Relaxed structures: TaPd3

Hydrostatic pressure was applied to TaPd3. The atoms and the lattice relaxed at each pressure.

TaPd3 (I4/mmm), at 5 GPa, relaxed in r2SCAN (VASP):
{"group": "I4/mmm", "cell": {"a": 3.875, "c": 7.959}, "sites": [["Pd", "2b", 0, 0, 0.5], ["Pd", "4d", 0, 0.5, 0.25], ["Ta", "2a", 0, 0, 0]]}

TaPd3 (I4/mmm), at 5 GPa, relaxed in PBEsol (VASP):
{"group": "I4/mmm", "cell": {"a": 3.849, "c": 7.901}, "sites": [["Pd", "2b", 0, 0, 0.5], ["Pd", "4d", 0, 0.5, 0.25], ["Ta", "2a", 0, 0, 0]]}

TaPd3 (I4/mmm), at 10 GPa, relaxed in r2SCAN (VASP):
{"group": "I4/mmm", "cell": {"a": 3.851, "c": 7.909}, "sites": [["Pd", "2b", 0, 0, 0.5], ["Pd", "4d", 0, 0.5, 0.25], ["Ta", "2a", 0, 0, 0]]}

TaPd3 (I4/mmm), at 10 GPa, relaxed in PBEsol (VASP):
{"group": "I4/mmm", "cell": {"a": 3.827, "c": 7.852}, "sites": [["Pd", "2b", 0, 0, 0.5], ["Pd", "4d", 0, 0.5, 0.25], ["Ta", "2a", 0, 0, 0]]}

TaPd3 (I4/mmm), at 20 GPa, relaxed in r2SCAN (VASP):
{"group": "I4/mmm", "cell": {"a": 3.809, "c": 7.822}, "sites": [["Pd", "2b", 0, 0, 0.5], ["Pd", "4d", 0, 0.5, 0.25], ["Ta", "2a", 0, 0, 0]]}

TaPd3 (I4/mmm), at 20 GPa, relaxed in PBEsol (VASP):
{"group": "I4/mmm", "cell": {"a": 3.786, "c": 7.768}, "sites": [["Pd", "2b", 0, 0, 0.5], ["Pd", "4d", 0, 0.5, 0.25], ["Ta", "2a", 0, 0, 0]]}
